Relaxed structures: Co2Ni2Si7Ge

In Co2Ni2Si7Ge, every Ge atom was replaced by Al or Sn. Each began in the structure of Co2Ni2Si7Ge, and the atoms and the lattice relaxed within its symmetry.

Co2Ni2SnSi7 (Fmm2), held on the lattice of Co2Ni2Si7Ge, relaxed in PBE:
{"group": "Fmm2", "cell": {"a": 7.659, "b": 7.667, "c": 10.903}, "sites": [["Co", "8d", 0.2399, 0, 0.0052], ["Ni", "8c", 0, 0.2373, 0.7452], ["Si", "4a", 0, 0, 0.1208], ["Si", "4a", 0, 0, 0.6243], ["Si", "4a", 0, 0, 0.8782], ["Si", "8b", 0.25, 0.25, 0.1229], ["Si", "8b", 0.25, 0.25, 0.3784], ["Sn", "4a", 0, 0, 0.3734]]}
